Computed properties of MnZnSe2 (R-3m)

MnZnSe2 was built from MnHgSe2 (R-3m) by replacing Hg by Zn.

Method
Structure relaxed by PBEsol in our DFT code. Also run on that structure: LDA+SOC (VASP). Relaxed separately: the machine-learned potential MACE-MPA-0 and r2SCAN (our DFT code).

Computing times, on virtual CPUs of a shared AMD EPYC server
Method | k-points | One run
PBEsol (our DFT code) | 14×14×14 | 1.7 min on 1 CPU
LDA+SOC (VASP) | 14×14×14 | not given
r2SCAN (our DFT code) | 14×14×14 | 85 s on 1 CPU
HSE06 (our DFT code) | 13×13×13 | 70 s on 16 CPUs
MACE-MPA-0 | n/a | under 1 s on 1 CPU
PBEsol+DMFT (w2dynamics) | 10×10×10 | not given
One run is the wall time to compute the 4-atom cell from scratch, at fixed geometry with those k-points, plus any analysis of its bands, orbitals and charges, which differs between methods. DMFT's k-points and times are for primitive cells, which can have fewer atoms, and one run covers its bands and all the iterations of its loop.

The cell's proportions changed by 59% as it relaxed. The formation energy's elemental references include antiferromagnetic fcc Mn. The density of states is a broadened average over interpolated bands, and can be 20% or more from the value at the Fermi level itself. Bulk MnZnSe2 was computed with parallel spins. At its relaxed geometry under PBEsol, the lower of two antiparallel starts ends about 80 meV per magnetic atom lower, so the moment, gap and stability given are not the ground state's.

Structure
The crystal is trigonal (R-3m). Its primitive cell in extended XYZ format, in Å:
4
Lattice="-1.8654 3.2309 0 1.8654 3.2309 0 -1.8654 -1.077 -6.1641" pbc="T T T"
Mn -1.865 1.077 -3.082
Se 0 2.154 -1.536
Se -1.865 3.231 -4.629
Zn 0 0 0

Properties
Formation energy (eV/atom): PBEsol gives −0.318, MACE-MPA-0 gives −0.427, r2SCAN gives −0.705
Spin moment per atom (μB): PBEsol gives 1.21, LDA+SOC gives 1.13, r2SCAN gives 1.25
Volume per atom (Å³): PBEsol gives 18.58, MACE-MPA-0 gives 19.87, r2SCAN gives 19.49
Bulk modulus (GPa): PBEsol gives 67, MACE-MPA-0 gives 71
Density of states at E_F (states/eV per atom): PBEsol gives 0.41, LDA+SOC gives 0.65, r2SCAN gives 0.11
Shear modulus (GPa): PBEsol gives 33, MACE-MPA-0 gives 28

It has no band gap in PBEsol, and the states at the Fermi level are mainly Mn d and Se p. The hybrid HSE12s in our DFT code has no result, as it relaxes the parent to another structure. Dynamical mean-field theory (PBEsol+DMFT in w2dynamics; U = 6 eV and J = 0.76 eV on Mn d; a static U of 3 eV on Se p) describes the paramagnet at 600 K. Such results depend on U and J, and a gap is typically 0.6 eV off. The paramagnet is an insulator, whose states are 25% Mn d just below the gap and 0% just above. It has a gap of about 0.5 eV and unscreened d moments of up to 4.8 μB.

Stability
At 0 K, PBEsol finds no imaginary vibration at the zone centre.